Crystal record: SrYSi (I4/mmm)

SrYSi was built from SrYGa (I4/mmm) by replacing Ga by Si.

Method
r2SCAN: meta-GGA DFT (our DFT code), gave the structure
PBEsol: plane-wave DFT (our DFT code), relaxed for itself
PET-OMAD-S: machine-learned potential, relaxed for itself
HSE06: hybrid DFT (our DFT code), relaxed for itself

Computing times, on virtual CPUs of a shared AMD EPYC server
Method | k-points | One run
r2SCAN (our DFT code) | 8×8×8 | 56 s on 1 CPU
r2SCAN (GPAW) | 8×8×8 | not given
PBEsol (our DFT code) | 8×8×8 | 33 s on 1 CPU
r2SCAN+SOC (our DFT code) | 8×8×8 | 91 s on 1 CPU
HSE06 (our DFT code) | 7×7×7 | 36 s on 6 CPUs
PET-OMAD-S | n/a | under 1 s on 1 CPU
One run is the wall time to compute the 6-atom cell from scratch, at fixed geometry with those k-points, plus any analysis of its bands, orbitals and charges, which differs between methods.

HSE06 tends to make a metal's bands too wide and its moments too large, so a GGA is often nearer to measurement. The density of states is a broadened average over interpolated bands, and can be 20% or more from the value at the Fermi level itself.

Structure
The crystal is tetragonal (I4/mmm). Its primitive cell in POSCAR format:
SrYSi
1.0
-4.6559 0 0
0 4.6559 0
2.3279 -2.3279 -8.3342
Si Sr Y
2 2 2
Direct
0.6197 0.6197 0.2393
0.3803 0.3803 0.7607
0.8211 0.8211 0.6422
0.1789 0.1789 0.3578
0 0.5 0
0.5 0 0

Properties
Property | r2SCAN | PBEsol | PET-OMAD-S | HSE06
Formation energy (eV/atom) | −0.535 | −0.470 | −0.473 | −0.504
Volume per atom (Å³) | 30.11 | 28.86 | 28.96 | 30.27
Bulk modulus (GPa) | n/a | 44 | 41 | n/a
Density of states at E_F (states/eV per atom) | 0.29 | 0.37 | n/a | n/a
Shear modulus (GPa) | n/a | 32 | 28 | n/a
Debye temperature from elasticity (K) | n/a | 306 | 286 | n/a
Highest phonon at Γ (cm⁻¹) | n/a | n/a | 252 | 261

It has no band gap in r2SCAN.

Stability
At 0 K, PBEsol finds no imaginary vibration in a supercell of 162 atoms.